Relaxed structures: Fe2Co3

The outermost plane of Co on both faces of a (0001) film of Fe2Co3 was replaced by Mn, Ni or Pd. The film has 10 atoms in its cell. They relaxed, at the in-plane lattice that an earlier step gave it.

A (0001) film of Fe2Co3, about 8 Å thick ({111} on the underlying cubic axes), spin-polarized, relaxed in PBEsol (our DFT code):
10
Lattice="3.9376 0 0 -1.9688 3.4101 0 0 0 20.1795" pbc="T T F"
Co 0 0 6.626
Fe 0 2.273 7.293
Co 1.969 1.137 8.02
Fe 0 0 8.878
Co 0 2.273 9.677
Co 1.969 1.137 10.503
Fe 0 0 11.301
Co 0 2.273 12.16
Fe 1.969 1.137 12.887
Co 0 0 13.554

A (0001) film of Fe2Co3, about 8 Å thick ({111} on the underlying cubic axes), spin-polarized, relaxed in N12 (VASP):
10
Lattice="3.9376 0 0 -1.9688 3.4101 0 0 0 20.1795" pbc="T T F"
Co 0 0 6.616
Fe 0 2.273 7.282
Co 1.969 1.137 8.032
Fe 0 0 8.877
Co 0 2.273 9.655
Co 1.969 1.137 10.525
Fe 0 0 11.303
Co 0 2.273 12.148
Fe 1.969 1.137 12.898
Co 0 0 13.563

A (0001) film of Fe2Co3, about 8 Å thick ({111} on the underlying cubic axes), spin-polarized, relaxed in r2SCAN (VASP):
10
Lattice="3.9376 0 0 -1.9688 3.4101 0 0 0 20.1795" pbc="T T F"
Co 0 0 6.495
Fe 0 2.273 7.251
Co 1.969 1.137 8
Fe 0 0 8.82
Co 0 2.273 9.666
Co 1.969 1.137 10.513
Fe 0 0 11.359
Co 0 2.273 12.18
Fe 1.969 1.137 12.928
Co 0 0 13.685

A (0001) film of Fe2Co3, about 8 Å thick ({111} on the underlying cubic axes), spin-polarized, relaxed in optB88-vdW (SIESTA):
10
Lattice="3.9376 0 0 -1.9688 3.4101 0 0 0 20.1795" pbc="T T F"
Co 0 0 6.551
Fe 0 2.273 7.224
Co 1.969 1.137 7.977
Fe 0 0 8.849
Co 0 2.273 9.651
Co 1.969 1.137 10.528
Fe 0 0 11.331
Co 0 2.273 12.203
Fe 1.969 1.137 12.956
Co 0 0 13.629

A (0001) film of Fe2Co3, about 8 Å thick ({111} on the underlying cubic axes), with Mn for the outermost Co, spin-polarized, relaxed in PBEsol (our DFT code):
10
Lattice="3.9376 0 0 -1.9688 3.4101 0 0 0 19.9185" pbc="T T F"
Mn 0 0 6.258
Fe 0 2.273 7.323
Co 1.969 1.137 7.753
Fe 0 0 8.786
Co 0 2.273 9.6
Co 1.969 1.137 10.319
Fe 0 0 11.133
Co 0 2.273 12.166
Fe 1.969 1.137 12.596
Mn 0 0 13.66

A (0001) film of Fe2Co3, about 8 Å thick ({111} on the underlying cubic axes), with Mn for the outermost Co, spin-polarized, relaxed in N12 (VASP):
10
Lattice="3.9376 0 0 -1.9688 3.4101 0 0 0 19.9185" pbc="T T F"
Mn 0 0 6.273
Fe 0 2.273 7.304
Co 1.969 1.137 7.76
Fe 0 0 8.791
Co 0 2.273 9.588
Co 1.969 1.137 10.331
Fe 0 0 11.128
Co 0 2.273 12.159
Fe 1.969 1.137 12.614
Mn 0 0 13.646

A (0001) film of Fe2Co3, about 8 Å thick ({111} on the underlying cubic axes), with Mn for the outermost Co, spin-polarized, relaxed in r2SCAN (VASP):
10
Lattice="3.9376 0 0 -1.9688 3.4101 0 0 0 19.9185" pbc="T T F"
Mn 0 0 5.99
Fe 0 2.273 7.253
Co 1.969 1.137 7.815
Fe 0 0 8.699
Co 0 2.273 9.564
Co 1.969 1.137 10.355
Fe 0 0 11.22
Co 0 2.273 12.103
Fe 1.969 1.137 12.665
Mn 0 0 13.928

A (0001) film of Fe2Co3, about 8 Å thick ({111} on the underlying cubic axes), with Mn for the outermost Co, spin-polarized, relaxed in optB88-vdW (SIESTA):
10
Lattice="3.9376 0 0 -1.9688 3.4101 0 0 0 19.9185" pbc="T T F"
Mn 0 0 6.128
Fe 0 2.273 7.245
Co 1.969 1.137 7.687
Fe 0 0 8.752
Co 0 2.273 9.57
Co 1.969 1.137 10.348
Fe 0 0 11.166
Co 0 2.273 12.231
Fe 1.969 1.137 12.673
Mn 0 0 13.791

A (0001) film of Fe2Co3, about 8 Å thick ({111} on the underlying cubic axes), with Ni for the outermost Co, spin-polarized, relaxed in PBEsol (our DFT code):
10
Lattice="3.9376 0 0 -1.9688 3.4101 0 0 0 19.9185" pbc="T T F"
Ni 0 0 6.517
Fe 0 2.273 7.125
Co 1.969 1.137 7.9
Fe 0 0 8.767
Co 0 2.273 9.508
Co 1.969 1.137 10.41
Fe 0 0 11.151
Co 0 2.273 12.019
Fe 1.969 1.137 12.794
Ni 0 0 13.402

A (0001) film of Fe2Co3, about 8 Å thick ({111} on the underlying cubic axes), with Ni for the outermost Co, spin-polarized, relaxed in N12 (VASP):
10
Lattice="3.9376 0 0 -1.9688 3.4101 0 0 0 19.9185" pbc="T T F"
Ni 0 0 6.492
Fe 0 2.273 7.14
Co 1.969 1.137 7.897
Fe 0 0 8.769
Co 0 2.273 9.485
Co 1.969 1.137 10.434
Fe 0 0 11.15
Co 0 2.273 12.021
Fe 1.969 1.137 12.779
Ni 0 0 13.426

A (0001) film of Fe2Co3, about 8 Å thick ({111} on the underlying cubic axes), with Ni for the outermost Co, spin-polarized, relaxed in r2SCAN (VASP):
10
Lattice="3.9376 0 0 -1.9688 3.4101 0 0 0 19.9185" pbc="T T F"
Ni 0 0 6.42
Fe 0 2.273 7.059
Co 1.969 1.137 7.854
Fe 0 0 8.717
Co 0 2.273 9.519
Co 1.969 1.137 10.4
Fe 0 0 11.202
Co 0 2.273 12.065
Fe 1.969 1.137 12.859
Ni 0 0 13.498

A (0001) film of Fe2Co3, about 8 Å thick ({111} on the underlying cubic axes), with Ni for the outermost Co, spin-polarized, relaxed in optB88-vdW (SIESTA):
10
Lattice="3.9376 0 0 -1.9688 3.4101 0 0 0 19.9185" pbc="T T F"
Ni 0 0 6.439
Fe 0 2.273 7.066
Co 1.969 1.137 7.85
Fe 0 0 8.74
Co 0 2.273 9.491
Co 1.969 1.137 10.427
Fe 0 0 11.179
Co 0 2.273 12.069
Fe 1.969 1.137 12.853
Ni 0 0 13.48

A (0001) film of Fe2Co3, about 8 Å thick ({111} on the underlying cubic axes), with Pd for the outermost Co, spin-polarized, relaxed in PBEsol (our DFT code):
10
Lattice="3.9376 0 0 -1.9688 3.4101 0 0 0 19.9185" pbc="T T F"
Pd 0 0 6.228
Fe 0 2.273 7.194
Co 1.969 1.137 7.913
Fe 0 0 8.77
Co 0 2.273 9.505
Co 1.969 1.137 10.414
Fe 0 0 11.149
Co 0 2.273 12.005
Fe 1.969 1.137 12.724
Pd 0 0 13.69

A (0001) film of Fe2Co3, about 8 Å thick ({111} on the underlying cubic axes), with Pd for the outermost Co, spin-polarized, relaxed in N12 (VASP):
10
Lattice="3.9376 0 0 -1.9688 3.4101 0 0 0 19.9185" pbc="T T F"
Pd 0 0 6.202
Fe 0 2.273 7.204
Co 1.969 1.137 7.904
Fe 0 0 8.774
Co 0 2.273 9.497
Co 1.969 1.137 10.422
Fe 0 0 11.144
Co 0 2.273 12.015
Fe 1.969 1.137 12.714
Pd 0 0 13.716

A (0001) film of Fe2Co3, about 8 Å thick ({111} on the underlying cubic axes), with Pd for the outermost Co, spin-polarized, relaxed in r2SCAN (VASP):
10
Lattice="3.9376 0 0 -1.9688 3.4101 0 0 0 19.9185" pbc="T T F"
Pd 0 0 6.145
Fe 0 2.273 7.129
Co 1.969 1.137 7.853
Fe 0 0 8.736
Co 0 2.273 9.502
Co 1.969 1.137 10.416
Fe 0 0 11.183
Co 0 2.273 12.065
Fe 1.969 1.137 12.789
Pd 0 0 13.774

A (0001) film of Fe2Co3, about 8 Å thick ({111} on the underlying cubic axes), with Pd for the outermost Co, spin-polarized, relaxed in optB88-vdW (SIESTA):
10
Lattice="3.9376 0 0 -1.9688 3.4101 0 0 0 19.9185" pbc="T T F"
Pd 0 0 6.087
Fe 0 2.273 7.13
Co 1.969 1.137 7.872
Fe 0 0 8.73
Co 0 2.273 9.485
Co 1.969 1.137 10.434
Fe 0 0 11.189
Co 0 2.273 12.046
Fe 1.969 1.137 12.788
Pd 0 0 13.832
